Relaxed structures: Mo2IrCo

Biaxial strain was applied to Mo2IrCo in the (0001) plane. Positive strain is tensile. The atoms and the rest of the lattice relaxed, so that the only stress is the imposed one.

Mo2IrCo (P3m1), spin-polarized, unstable to distortion according to a learned potential, relaxed in PBEsol (VASP):
{"group": "P3m1", "cell": {"a": 2.71, "c": 8.724}, "sites": [["Co", "1a", 0, 0, 0.8758], ["Ir", "1c", "2/3", "1/3", 0.1146], ["Mo", "1a", 0, 0, 0.3632], ["Mo", "1c", "2/3", "1/3", 0.6463]]}

Mo2IrCo (P3m1), -0.5% biaxial strain in the (0001) plane, spin-polarized, relaxed in PBEsol (VASP):
{"group": "P3m1", "cell": {"a": 2.696, "c": 8.754}, "sites": [["Co", "1a", 0, 0, 0.876], ["Ir", "1c", "2/3", "1/3", 0.1145], ["Mo", "1a", 0, 0, 0.3633], ["Mo", "1c", "2/3", "1/3", 0.6462]]}

Mo2IrCo (P3m1), +0.5% biaxial strain in the (0001) plane, spin-polarized, relaxed in PBEsol (VASP):
{"group": "P3m1", "cell": {"a": 2.723, "c": 8.694}, "sites": [["Co", "1a", 0, 0, 0.8757], ["Ir", "1c", "2/3", "1/3", 0.1147], ["Mo", "1a", 0, 0, 0.3631], ["Mo", "1c", "2/3", "1/3", 0.6465]]}

Mo2IrCo (P3m1), +1% biaxial strain in the (0001) plane, spin-polarized, relaxed in PBEsol (VASP):
{"group": "P3m1", "cell": {"a": 2.737, "c": 8.663}, "sites": [["Co", "1a", 0, 0, 0.8755], ["Ir", "1c", "2/3", "1/3", 0.1148], ["Mo", "1a", 0, 0, 0.3631], ["Mo", "1c", "2/3", "1/3", 0.6466]]}

Mo2IrCo (P3m1), +1% biaxial strain in the (0001) plane, other dimensions held, spin-polarized, relaxed in PBEsol (VASP):
{"group": "P3m1", "cell": {"a": 2.737, "c": 8.724}, "sites": [["Co", "1a", 0, 0, 0.8756], ["Ir", "1c", "2/3", "1/3", 0.1151], ["Mo", "1a", 0, 0, 0.3628], ["Mo", "1c", "2/3", "1/3", 0.6465]]}
